Relaxed structures: Ga3Al2As4Sb

In Ga3Al2As4Sb, every Ga atom was replaced by B or In. Each began in the structure of Ga3Al2As4Sb, and the atoms and the lattice relaxed within its symmetry.

Ga3Al2As4Sb (R3m), relaxed in TM (VASP):
{"group": "R3m", "cell": {"a": 4.06, "c": 49.753}, "sites": [["Al", "3a", 0, 0, 0.0001], ["Al", "3a", 0, 0, 0.3984], ["As", "3a", 0, 0, 0.3491], ["As", "3a", 0, 0, 0.5525], ["As", "3a", 0, 0, 0.7473], ["As", "3a", 0, 0, 0.9508], ["Ga", "3a", 0, 0, 0.2035], ["Ga", "3a", 0, 0, 0.6016], ["Ga", "3a", 0, 0, 0.7963], ["Sb", "3a", 0, 0, 0.1504]]}

Ga3Al2As4Sb (R3m), relaxed in r2SCAN+SOC (our DFT code):
{"group": "R3m", "cell": {"a": 4.078, "c": 49.947}, "sites": [["Al", "3a", 0, 0, 0.6014], ["Al", "3a", 0, 0, 0.9999], ["As", "3a", 0, 0, 0.0492], ["As", "3a", 0, 0, 0.2525], ["As", "3a", 0, 0, 0.4476], ["As", "3a", 0, 0, 0.6508], ["Ga", "3a", 0, 0, 0.2034], ["Ga", "3a", 0, 0, 0.3985], ["Ga", "3a", 0, 0, 0.7969], ["Sb", "3a", 0, 0, 0.8498]]}

Ga3Al2As4Sb (R3m), relaxed in HSE03 (our DFT code):
{"group": "R3m", "cell": {"a": 4.089, "c": 50.085}, "sites": [["Al", "3a", 0, 0, 0.0001], ["Al", "3a", 0, 0, 0.3985], ["As", "3a", 0, 0, 0.3492], ["As", "3a", 0, 0, 0.5524], ["As", "3a", 0, 0, 0.7475], ["As", "3a", 0, 0, 0.9509], ["Ga", "3a", 0, 0, 0.2031], ["Ga", "3a", 0, 0, 0.6016], ["Ga", "3a", 0, 0, 0.7966], ["Sb", "3a", 0, 0, 0.1502]]}

B3Al2As4Sb (R3m), relaxed in PBEsol (our DFT code):
{"group": "R3m", "cell": {"a": 3.681, "c": 46.029}, "sites": [["Al", "3a", 0, 0, 0.005], ["Al", "3a", 0, 0, 0.597], ["As", "3a", 0, 0, 0.0586], ["As", "3a", 0, 0, 0.2418], ["As", "3a", 0, 0, 0.4506], ["As", "3a", 0, 0, 0.6497], ["B", "3a", 0, 0, 0.1968], ["B", "3a", 0, 0, 0.4058], ["B", "3a", 0, 0, 0.7977], ["Sb", "3a", 0, 0, 0.847]]}

B3Al2As4Sb (R3m), relaxed in TM (VASP):
{"group": "R3m", "cell": {"a": 3.673, "c": 45.952}, "sites": [["Al", "3a", 0, 0, 0.4029], ["Al", "3a", 0, 0, 0.9949], ["As", "3a", 0, 0, 0.3503], ["As", "3a", 0, 0, 0.5494], ["As", "3a", 0, 0, 0.7582], ["As", "3a", 0, 0, 0.9414], ["B", "3a", 0, 0, 0.2024], ["B", "3a", 0, 0, 0.5942], ["B", "3a", 0, 0, 0.8033], ["Sb", "3a", 0, 0, 0.153]]}

B3Al2As4Sb (R3m), relaxed in r2SCAN+SOC (our DFT code):
{"group": "R3m", "cell": {"a": 3.701, "c": 46.055}, "sites": [["Al", "3a", 0, 0, 0.0046], ["Al", "3a", 0, 0, 0.597], ["As", "3a", 0, 0, 0.0581], ["As", "3a", 0, 0, 0.2423], ["As", "3a", 0, 0, 0.4505], ["As", "3a", 0, 0, 0.6498], ["B", "3a", 0, 0, 0.1971], ["B", "3a", 0, 0, 0.4056], ["B", "3a", 0, 0, 0.7978], ["Sb", "3a", 0, 0, 0.8473]]}

B3Al2As4Sb (R3m), relaxed in HSE06 (our DFT code):
{"group": "R3m", "cell": {"a": 3.687, "c": 46.046}, "sites": [["Al", "3a", 0, 0, 0.0048], ["Al", "3a", 0, 0, 0.5969], ["As", "3a", 0, 0, 0.0584], ["As", "3a", 0, 0, 0.2419], ["As", "3a", 0, 0, 0.4506], ["As", "3a", 0, 0, 0.6497], ["B", "3a", 0, 0, 0.1968], ["B", "3a", 0, 0, 0.4057], ["B", "3a", 0, 0, 0.7978], ["Sb", "3a", 0, 0, 0.8472]]}

B3Al2As4Sb (R3m), relaxed in HSE03 (our DFT code):
{"group": "R3m", "cell": {"a": 3.691, "c": 46.083}, "sites": [["Al", "3a", 0, 0, 0.0048], ["Al", "3a", 0, 0, 0.5969], ["As", "3a", 0, 0, 0.0584], ["As", "3a", 0, 0, 0.242], ["As", "3a", 0, 0, 0.4506], ["As", "3a", 0, 0, 0.6497], ["B", "3a", 0, 0, 0.1969], ["B", "3a", 0, 0, 0.4057], ["B", "3a", 0, 0, 0.7978], ["Sb", "3a", 0, 0, 0.8472]]}

In3Al2As4Sb (R3m), relaxed in r2SCAN (our DFT code):
{"group": "R3m", "cell": {"a": 4.254, "c": 52.442}, "sites": [["Al", "3a", 0, 0, 0.0019], ["Al", "3a", 0, 0, 0.3962], ["As", "3a", 0, 0, 0.3491], ["As", "3a", 0, 0, 0.5541], ["As", "3a", 0, 0, 0.7431], ["As", "3a", 0, 0, 0.9552], ["In", "3a", 0, 0, 0.2031], ["In", "3a", 0, 0, 0.6043], ["In", "3a", 0, 0, 0.7934], ["Sb", "3a", 0, 0, 0.1495]]}

In3Al2As4Sb (R3m), relaxed in PBEsol (our DFT code):
{"group": "R3m", "cell": {"a": 4.243, "c": 52.249}, "sites": [["Al", "3a", 0, 0, 0.002], ["Al", "3a", 0, 0, 0.3963], ["As", "3a", 0, 0, 0.349], ["As", "3a", 0, 0, 0.554], ["As", "3a", 0, 0, 0.7431], ["As", "3a", 0, 0, 0.9552], ["In", "3a", 0, 0, 0.2031], ["In", "3a", 0, 0, 0.6043], ["In", "3a", 0, 0, 0.7934], ["Sb", "3a", 0, 0, 0.1495]]}

In3Al2As4Sb (R3m), relaxed in TM (VASP):
{"group": "R3m", "cell": {"a": 4.226, "c": 52.23}, "sites": [["Al", "3a", 0, 0, 0.6038], ["Al", "3a", 0, 0, 0.9978], ["As", "3a", 0, 0, 0.0445], ["As", "3a", 0, 0, 0.2573], ["As", "3a", 0, 0, 0.4458], ["As", "3a", 0, 0, 0.6509], ["In", "3a", 0, 0, 0.207], ["In", "3a", 0, 0, 0.3955], ["In", "3a", 0, 0, 0.797], ["Sb", "3a", 0, 0, 0.8505]]}

In3Al2As4Sb (R3m), relaxed in r2SCAN+SOC (our DFT code):
{"group": "R3m", "cell": {"a": 4.253, "c": 52.447}, "sites": [["Al", "3a", 0, 0, 0.6039], ["Al", "3a", 0, 0, 0.9981], ["As", "3a", 0, 0, 0.0448], ["As", "3a", 0, 0, 0.2569], ["As", "3a", 0, 0, 0.4459], ["As", "3a", 0, 0, 0.6509], ["In", "3a", 0, 0, 0.2066], ["In", "3a", 0, 0, 0.3957], ["In", "3a", 0, 0, 0.7969], ["Sb", "3a", 0, 0, 0.8505]]}

In3Al2As4Sb (R3m), relaxed in HSE06 (our DFT code):
{"group": "R3m", "cell": {"a": 4.255, "c": 52.395}, "sites": [["Al", "3a", 0, 0, 0.0019], ["Al", "3a", 0, 0, 0.3962], ["As", "3a", 0, 0, 0.3491], ["As", "3a", 0, 0, 0.554], ["As", "3a", 0, 0, 0.7432], ["As", "3a", 0, 0, 0.9551], ["In", "3a", 0, 0, 0.203], ["In", "3a", 0, 0, 0.6043], ["In", "3a", 0, 0, 0.7936], ["Sb", "3a", 0, 0, 0.1494]]}

In3Al2As4Sb (R3m), relaxed in HSE03 (our DFT code):
{"group": "R3m", "cell": {"a": 4.261, "c": 52.475}, "sites": [["Al", "3a", 0, 0, 0.002], ["Al", "3a", 0, 0, 0.3962], ["As", "3a", 0, 0, 0.3491], ["As", "3a", 0, 0, 0.554], ["As", "3a", 0, 0, 0.7432], ["As", "3a", 0, 0, 0.9552], ["In", "3a", 0, 0, 0.2031], ["In", "3a", 0, 0, 0.6043], ["In", "3a", 0, 0, 0.7935], ["Sb", "3a", 0, 0, 0.1494]]}

In3Al2As4Sb (R3m), held on the lattice of Ga3Al2As4Sb, relaxed in r2SCAN (our DFT code):
{"group": "R3m", "cell": {"a": 4.078, "c": 49.94}, "sites": [["Al", "3a", 0, 0, 0.0027], ["Al", "3a", 0, 0, 0.3964], ["As", "3a", 0, 0, 0.3488], ["As", "3a", 0, 0, 0.5542], ["As", "3a", 0, 0, 0.7421], ["As", "3a", 0, 0, 0.9556], ["In", "3a", 0, 0, 0.2032], ["In", "3a", 0, 0, 0.6046], ["In", "3a", 0, 0, 0.7926], ["Sb", "3a", 0, 0, 0.1497]]}

In3Al2As4Sb (R3m), held on the lattice of Ga3Al2As4Sb, relaxed in PBEsol (our DFT code):
{"group": "R3m", "cell": {"a": 4.072, "c": 49.864}, "sites": [["Al", "3a", 0, 0, 0.6037], ["Al", "3a", 0, 0, 0.997], ["As", "3a", 0, 0, 0.0443], ["As", "3a", 0, 0, 0.2581], ["As", "3a", 0, 0, 0.4457], ["As", "3a", 0, 0, 0.6513], ["In", "3a", 0, 0, 0.2077], ["In", "3a", 0, 0, 0.3952], ["In", "3a", 0, 0, 0.7967], ["Sb", "3a", 0, 0, 0.8503]]}

In3Al2As4Sb (R3m), held on the lattice of Ga3Al2As4Sb, relaxed in TM (VASP):
{"group": "R3m", "cell": {"a": 4.059, "c": 49.785}, "sites": [["Al", "3a", 0, 0, 0.6037], ["Al", "3a", 0, 0, 0.9968], ["As", "3a", 0, 0, 0.044], ["As", "3a", 0, 0, 0.2585], ["As", "3a", 0, 0, 0.4455], ["As", "3a", 0, 0, 0.6513], ["In", "3a", 0, 0, 0.208], ["In", "3a", 0, 0, 0.3951], ["In", "3a", 0, 0, 0.7968], ["Sb", "3a", 0, 0, 0.8503]]}

In3Al2As4Sb (R3m), held on the lattice of Ga3Al2As4Sb, relaxed in r2SCAN+SOC (our DFT code):
{"group": "R3m", "cell": {"a": 4.078, "c": 49.943}, "sites": [["Al", "3a", 0, 0, 0.0028], ["Al", "3a", 0, 0, 0.3963], ["As", "3a", 0, 0, 0.3488], ["As", "3a", 0, 0, 0.5542], ["As", "3a", 0, 0, 0.7421], ["As", "3a", 0, 0, 0.9556], ["In", "3a", 0, 0, 0.2032], ["In", "3a", 0, 0, 0.6047], ["In", "3a", 0, 0, 0.7926], ["Sb", "3a", 0, 0, 0.1497]]}

In3Al2As4Sb (R3m), held on the lattice of Ga3Al2As4Sb, relaxed in HSE06 (our DFT code):
{"group": "R3m", "cell": {"a": 4.084, "c": 50.019}, "sites": [["Al", "3a", 0, 0, 0.0027], ["Al", "3a", 0, 0, 0.3964], ["As", "3a", 0, 0, 0.3488], ["As", "3a", 0, 0, 0.5541], ["As", "3a", 0, 0, 0.7423], ["As", "3a", 0, 0, 0.9556], ["In", "3a", 0, 0, 0.2031], ["In", "3a", 0, 0, 0.6046], ["In", "3a", 0, 0, 0.7928], ["Sb", "3a", 0, 0, 0.1496]]}

In3Al2As4Sb (R3m), held on the lattice of Ga3Al2As4Sb, relaxed in HSE03 (our DFT code):
{"group": "R3m", "cell": {"a": 4.09, "c": 50.081}, "sites": [["Al", "3a", 0, 0, 0.6036], ["Al", "3a", 0, 0, 0.9973], ["As", "3a", 0, 0, 0.0444], ["As", "3a", 0, 0, 0.2577], ["As", "3a", 0, 0, 0.4459], ["As", "3a", 0, 0, 0.6512], ["In", "3a", 0, 0, 0.2072], ["In", "3a", 0, 0, 0.3954], ["In", "3a", 0, 0, 0.7969], ["Sb", "3a", 0, 0, 0.8504]]}
